PtNiAl3 (P3m1)

The starting structure is that of Pt2Al3 (P-3m1), with half of the Pt replaced by Ni in one ordered arrangement.

We optimised the atoms and lattice with plane-wave PBE in VASP, keeping the symmetry. For comparison we relaxed it with the machine-learned potential MACE-MPA-0.

Computing times, on virtual CPUs of a shared server
Method | k-points | One run
PBE (VASP) | 11×11×8 | 2 min on 1 CPU
MACE-MPA-0 | n/a | under 1 s on 1 CPU
One run is the wall time to compute the 5-atom cell from scratch, at fixed geometry with those k-points, plus any analysis of its bands, orbitals and charges, which differs between methods.

The density of states is a broadened average over interpolated bands, and can be 20% or more from the value at the Fermi level itself. The properties listed below are for a state with no moment on Ni.

The crystal is trigonal (P3m1). Its primitive cell in POSCAR format:
PtNiAl3
1.0
4.1509 0 0
-2.0755 3.5948 0
0 0 5.0747
Al Ni Pt
3 1 1
Direct
0 0 0.019
0.3333 0.6667 0.637
0.6667 0.3333 0.348
0.3333 0.6667 0.1528
0.6667 0.3333 0.8432

Property | Method and value
Formation energy (eV/atom) | PBE gives −0.796, MACE-MPA-0 gives −0.787
Volume per atom (Å³) | PBE gives 15.14, MACE-MPA-0 gives 15.11
Bulk modulus (GPa) | PBE gives 140, MACE-MPA-0 gives 147
Density of states at E_F (states/eV per atom) | PBE gives 0.21
Shear modulus (GPa) | PBE gives 76, MACE-MPA-0 gives 75
Highest phonon at Γ (cm⁻¹) | PBE gives 372, MACE-MPA-0 gives 356

It has no band gap in PBE. The force field EAM has no result, as it relaxes the crystal to another structure.

At 0 K, PBE finds no imaginary vibration at the zone centre.